Relaxed structures: Zr2I5Br

In Zr2I5Br, a fraction x of the Zr atoms was replaced by Ti. Every composition used one cell of 8 atoms with 2 of these sites, and the atoms and the lattice relaxed.

Zr2I5Br (Amm2), relaxed in rev-vdW-DF2 (VASP):
{"group": "Amm2", "cell": {"a": 6.463, "b": 12.677, "c": 7.168}, "sites": [["Br", "2b", 0.5, 0, 0.6923], ["I", "2a", 0, 0, 0.3334], ["I", "4d", 0, 0.1625, 0.8229], ["I", "4e", 0.5, 0.167, 0.1649], ["Zr", "4c", 0.2531, 0, 0.999]]}

Zr2I5Br (Amm2), relaxed in optB88-vdW (SIESTA):
{"group": "Amm2", "cell": {"a": 6.532, "b": 12.687, "c": 7.154}, "sites": [["Br", "2b", 0.5, 0, 0.688], ["I", "2a", 0, 0, 0.3332], ["I", "4d", 0, 0.1624, 0.8227], ["I", "4e", 0.5, 0.1689, 0.1676], ["Zr", "4c", 0.26, 0, 0.9987]]}

ZrTiI5Br (Cm), spin-polarized, relaxed in rev-vdW-DF2 (VASP):
{"group": "Cm", "cell": {"a": 7.071, "b": 12.495, "c": 6.414, "beta": 90.75}, "sites": [["Br", "2a", 0.1973, 0.5, 0.4879], ["I", "2a", 0.3271, 0, 0.0129], ["I", "4b", 0.1642, 0.1642, 0.4955], ["I", "4b", 0.3255, 0.3391, 0.0043], ["Ti", "2a", 0.4978, 0.5, 0.2526], ["Zr", "2a", 0.4978, 0.5, 0.747]]}

ZrTiI5Br (Cm), spin-polarized, relaxed in optB88-vdW (SIESTA):
{"group": "Cm", "cell": {"a": 7.077, "b": 12.536, "c": 6.477, "beta": 90.68}, "sites": [["Br", "2a", 0.1954, 0.5, 0.489], ["I", "2a", 0.3285, 0, 0.0115], ["I", "4b", 0.166, 0.1648, 0.4964], ["I", "4b", 0.3243, 0.3385, 0.0035], ["Ti", "2a", 0.4974, 0.5, 0.2533], ["Zr", "2a", 0.4974, 0.5, 0.7464]]}

Ti2I5Br (Amm2), relaxed in optB88-vdW (SIESTA):
{"group": "Amm2", "cell": {"a": 6.361, "b": 12.419, "c": 6.989}, "sites": [["Br", "2b", 0.5, 0, 0.6932], ["I", "2a", 0, 0, 0.3186], ["I", "4d", 0, 0.1558, 0.8292], ["I", "4e", 0.5, 0.1656, 0.1665], ["Ti", "4c", 0.2745, 0, 0.9981]]}
